Crystal record: TbCrB2 (Imma)

The starting structure is that of DyMoC2 (Pnma), with Dy replaced by Tb, Mo replaced by Cr, and C replaced by B.

Method
VASP relaxed the atoms and the lattice in PBE, with PBE PAW potentials (B, Cr_pv, Tb_3), a 520 eV cutoff, Gaussian smearing of 0.1 eV and 5×7×3 k-points along the computed cell's own vectors. The spins are collinear and spin–orbit coupling is left out, so no moment has an orbital part. An atom's moment is the part within a sphere round it, so the atoms' moments needn't add up to the cell's.

Computing times, on virtual CPUs of a shared server
Method | k-points | Work | Runs | Total CPU time
PBE (VASP) | 5×7×3 | 1 cell of 16 atoms, relaxed | 4 | 49 min
A total includes any relaxation, mostly from another method's geometry, and further runs for band edges, spin states, other properties or references, whose cells and meshes can differ.

The atoms moved far, or the cell changed much in shape, as it relaxed. So its bonds may not be those of the starting structure. The 4f electrons of Tb are frozen in the core, as in Tb³⁺, so no computed moment includes theirs. By Hund's rules the free ion has 9 μB, from spin and orbit together, and a crystal's field can lower that. The PBE formation energy is against the pure elements, each relaxed by the same method, and has no fitted corrections. In a test on known compounds, such values lay typically 0.05 eV per atom from measured enthalpies, and over 0.18 in one case of ten. It doesn't show whether the crystal is stable against other compounds.

Structure
The crystal is orthorhombic (Imma). Its 16-atom cell in JSON:
{"lattice_angstrom": [[5.2533, 0.0, 0.0], [0.0, 4.0362, 0.0], [0.0, 0.0, 10.1424]], "species": ["B", "B", "B", "B", "B", "B", "B", "B", "Cr", "Cr", "Cr", "Cr", "Tb", "Tb", "Tb", "Tb"], "fractional": [[0.75, 0.25, 0.75], [0.25, 0.25, 0.75], [0.25, 0.75, 0.25], [0.75, 0.75, 0.25], [0.0, 0.25, 0.3972], [0.5, 0.25, 0.1028], [0.0, 0.75, 0.6028], [0.5, 0.75, 0.8972], [0.0, 0.25, 0.5985], [0.5, 0.25, 0.9015], [0.0, 0.75, 0.4015], [0.5, 0.75, 0.0985], [0.5, 0.25, 0.3611], [0.0, 0.25, 0.1389], [0.5, 0.75, 0.6389], [0.0, 0.75, 0.8611]]}

Spin moments in μB, without the 4f electrons of Tb, in the same order of atoms:
PBE: 0.00 0.00 0.00 0.00 0.00 0.00 0.00 0.00 0.00 0.00 0.00 0.00 0.00 0.00 0.00 0.00

Results
Property | Method and value
Net spin moment of the 16-atom cell, without the 4f electrons of Tb | PBE gives 0.00 μB
Formation energy | PBE gives −0.161 eV/atom
Volume | PBE gives 13.44 Å³ per atom

In PBE the state given has no atom with a moment of 0.1 μB or more, and no gap or one of under 0.1 eV. Its spins started with sizes of 3 μB on Cr. The crystal was first relaxed from a start with parallel spins, and two other patterns of signs were then tried at that geometry. Both ended with much the same moments as the first. An order that wasn't tried may lie lower. The relaxation kept the symmetry of the atoms and their starting spins. Any distortions of under 0.02 Å were then averaged out. The crystal started in the space group Pnma and ended in Imma.